Orthorhombic Ag5InSn2 from first principles

The starting structure is that of Ag3Sn (Pmmn), with 1/6 of the Ag replaced by In in one ordered arrangement.

How was it computed?
The geometry is from PBE (VASP, 450 eV cutoff) under symmetry constraints. Values from the machine-learned potential PET-OMAD-S and r2SCAN (VASP) follow a separate relaxation.

Computing times, on virtual CPUs of a shared server
Method | k-points | One run
PBE (VASP) | 7×6×7 | 4.7 min on 1 CPU
r2SCAN (VASP) | 7×6×7 | 2.3 min on 6 CPUs
PET-OMAD-S | n/a | under 1 s on 1 CPU
One run is the wall time to compute the 8-atom cell from scratch, at fixed geometry with those k-points, plus any analysis of its bands, orbitals and charges, which differs between methods.

The density of states is a broadened average over interpolated bands, and can be 20% or more from the value at the Fermi level itself.

What does the calculation predict?
Method | Formation energy (eV/atom) | Volume per atom (Å³) | Density of states at E_F (states/eV per atom)
PBE | 0.014 | 20.67 | 0.29
PET-OMAD-S | −0.007 | 19.31 | n/a
r2SCAN | n/a | 20.02 | 0.26

It has no band gap in PBE.

What is known of its stability?
At 0 K, PET-OMAD-S finds almost no stiffness against one strain.

Where are the atoms?
The crystal is orthorhombic (Pmm2). Its primitive cell in POSCAR format:
Ag5InSn2
1.0
0 4.8735 0
0 0 6.3839
5.3142 0 0
Ag In Sn
5 1 2
Direct
0 0.5 0.3297
0 0.2643 0.8402
0.5 0.2622 0.1627
0 0.7357 0.8402
0.5 0.7378 0.1627
0.5 0 0.694
0 0 0.3109
0.5 0.5 0.6596